Computed properties of Y3Al3Ta2O14 (C2)

Y3Al3Ta2O14 was built from Y3Lu3Ta2O14 (C2; itself made from Y3TaO7 by substitution) by replacing Lu by Al.

How was it computed?
We optimised the atoms and lattice with plane-wave r2SCAN in VASP, keeping the symmetry. We then ran the hybrid HSE06 (VASP) on the result. For comparison we relaxed it with PBEsol (VASP).

Computing times, on virtual CPUs of a shared Intel Xeon server
Method | k-points | One run
r2SCAN (VASP) | 4×4×3 | 2.9 min on 6 CPUs
PBEsol (VASP) | 4×4×3 | 2.4 min on 4 CPUs
mBJ (VASP) | 4×4×3 | 10 min on 2 CPUs
HSE06 (VASP) | 2×2×2 | 4.9 min on 16 CPUs
One run is the wall time to compute the 22-atom cell from scratch, at fixed geometry with those k-points, plus any analysis of its bands, orbitals and charges, which differs between methods.

An atom moved by 1.0 Å as the cell relaxed, so its bonds may not be those that it was built with. The cell's proportions changed by 44% as it relaxed.

Where are the atoms?
The crystal is monoclinic, C2 (No. 5), with a = 11.613 Å, b = 7.821 Å, c = 7.018 Å, β = 108.5°. Its sites are O 4c (0.0276, 0.038, 0.732), 4c (0.1997, 0.498, 0.189), 4c (0.0527, 0.451, 0.755), 4c (0.1128, 0.817, 0.040), 4c (0.1374, 0.283, 0.508), 4c (0.3642, 0.270, 0.456), 4c (0.1393, 0.164, 0.113); Y 4c (0.2994, 0.739, 0.161), 2a (0, 0.566, 0); Al 4c (0.2049, 0.306, 0.319), 2b (0, 0.395, 1/2); Ta 2a (0, 0.003, 0), 2b (0, 0.904, 1/2).

What does the calculation predict?
Band gap (eV): r2SCAN gives 3.95, HSE06 gives 5.04, PBEsol gives 3.53
Formation energy (eV/atom): r2SCAN gives −3.395, PBEsol gives −3.161
Volume per atom (Å³): r2SCAN gives 13.74, PBEsol gives 13.63
Harmonic-mean electron mass (m_e): r2SCAN gives 1.827, PBEsol gives 1.833

In r2SCAN the gap is indirect; the valence edge is mainly O p; the conduction edge is mainly Ta d.

What is known of its stability?
At 0 K, the machine-learned potential MACE-MPA-0 finds no imaginary vibration at the zone centre.